Relaxed structures: Al2TeSe

In a sheet of Al2TeSe, a fraction x of the Te atoms was replaced by S. Every composition used one cell of 12 atoms with 3 of these sites, and the atoms and the in-plane lattice relaxed.

A sheet of Al2TeSe, relaxed in PBEsol (VASP):
12
Lattice="-5.8369 -3.3699 0 5.8369 -3.3699 0 0 0 18.0117" pbc="T T F"
Se -3.891 -2.247 6.491
Se 0 -2.247 6.491
Se 3.891 -2.247 6.491
Al -1.946 -3.37 7.587
Al 1.946 -3.37 7.587
Al 0 0 7.587
Al -1.946 -3.37 10.155
Al 1.946 -3.37 10.155
Al 0 0 10.155
Te -3.891 -2.247 11.524
Te 0 -2.247 11.524
Te 3.891 -2.247 11.524

A sheet of Al6Te2SSe3, relaxed in PBEsol (VASP):
12
Lattice="-5.6984 -3.29 0 5.6984 -3.29 0 0 0 17.9371" pbc="T T F"
Se -3.799 -2.193 6.358
Se 0 -2.193 6.493
Se 3.799 -2.193 6.493
Al -5.655 -3.265 7.586
Al -1.943 -3.265 7.586
Al 1.899 -3.34 7.586
Al 1.899 -3.448 10.157
Al -5.561 -3.211 10.157
Al -2.036 -3.211 10.157
S -3.799 -2.193 11.236
Te 0 -2.193 11.508
Te 3.799 -2.193 11.508

A sheet of Al6TeS2Se3, relaxed in PBEsol (VASP):
12
Lattice="-5.5659 -3.2135 0 5.5659 -3.2135 0 0 0 17.8495" pbc="T T F"
Se 0 -2.142 6.348
Se 3.711 -2.142 6.348
Se -3.711 -2.142 6.503
Al -1.805 -3.242 7.579
Al 1.855 -3.156 7.579
Al -0.05 -0.029 7.579
Al -1.717 -3.293 10.156
Al 1.855 -3.054 10.156
Al -0.138 -0.08 10.156
S 0 -2.142 11.213
S 3.711 -2.142 11.213
Te -3.711 -2.142 11.486

A sheet of Al2SSe, relaxed in PBEsol (VASP):
12
Lattice="-5.4428 -3.1424 0 5.4428 -3.1424 0 0 0 17.7619" pbc="T T F"
Se -3.629 -2.095 6.352
Se 0 -2.095 6.352
Se 3.629 -2.095 6.352
Al -1.814 -3.142 7.571
Al 1.814 -3.142 7.571
Al 0 0 7.571
Al -1.814 -3.142 10.155
Al 1.814 -3.142 10.155
Al 0 0 10.155
S -3.629 -2.095 11.189
S 0 -2.095 11.189
S 3.629 -2.095 11.189
